Computed properties of CaY2TiP4 (P2/m)

This crystal was built from CaY2HfP4 (P2/m) by replacing Hf by Ti.

Structure relaxed by r2SCAN in the program VASP. Relaxed separately: PBEsol (VASP) and the machine-learned potential MACE-MPA-0.

Computing times, on virtual CPUs of a shared Intel Xeon server
Method | k-points | One run
r2SCAN (VASP) | 6×9×6 | not given
r2SCAN (GPAW) | 6×9×6 | 7.3 min on 8 CPUs
PBEsol (VASP) | 6×9×6 | not given
SCAN+rVV10 (VASP) | 6×9×6 | not given
HSE06 (VASP) | 6×8×6 | not given
MACE-MPA-0 | n/a | under 1 s on 1 CPU
PBEsol+DMFT (w2dynamics) | 10×6×6 | not given
One run is the wall time to compute the 8-atom cell from scratch, at fixed geometry with those k-points, plus any analysis of its bands, orbitals and charges, which differs between methods. HSE06 (VASP) takes its exact exchange from every second k-point along each axis. DMFT's k-points and times are for primitive cells, which can have fewer atoms, and one run covers its bands and all the iterations of its loop.

The formation energy's elemental references include orthorhombic P. The density of states is a broadened average over interpolated bands, and can be 20% or more from the value at the Fermi level itself.

data_CaY2TiP4
_symmetry_space_group_name_H-M 'P2/m'
_symmetry_Int_Tables_number 10
_cell_length_a 6.699
_cell_length_b 3.902
_cell_length_c 6.821
_cell_angle_alpha 90
_cell_angle_beta 109.01
_cell_angle_gamma 90
loop_
_atom_site_label
_atom_site_fract_x
_atom_site_fract_y
_atom_site_fract_z
P1 0.2297 0 0.7276
P2 0.24 0.5 0.2673
Ca1 0 0 0
Y1 0.5 0.5 0
Y2 0.5 0 0.5
Ti1 0 0.5 0.5

Property | r2SCAN | PBEsol | MACE-MPA-0
Formation energy (eV/atom) | −1.464 | −1.310 | −1.268
Volume per atom (Å³) | 21.07 | 20.21 | 21.08
Bulk modulus (GPa) | n/a | n/a | 81
Density of states at E_F (states/eV per atom) | 0.15 | 0.19 | n/a

It has no band gap in r2SCAN, and the states at the Fermi level are mainly Ti d and P p. It has none in HSE06 either. Dynamical mean-field theory (PBEsol+DMFT in w2dynamics; U = 3.7 eV and J = 0.57 eV on Ti d; a static U of 2 eV on P p) describes the paramagnet at 600 K. Such results depend on U and J, and some true Mott insulators stay metals. The paramagnet is a Fermi liquid. It has a mass enhancement of 1.1 and no large unscreened d moment.

At 0 K, MACE-MPA-0 finds no imaginary vibration in a supercell of 64 atoms.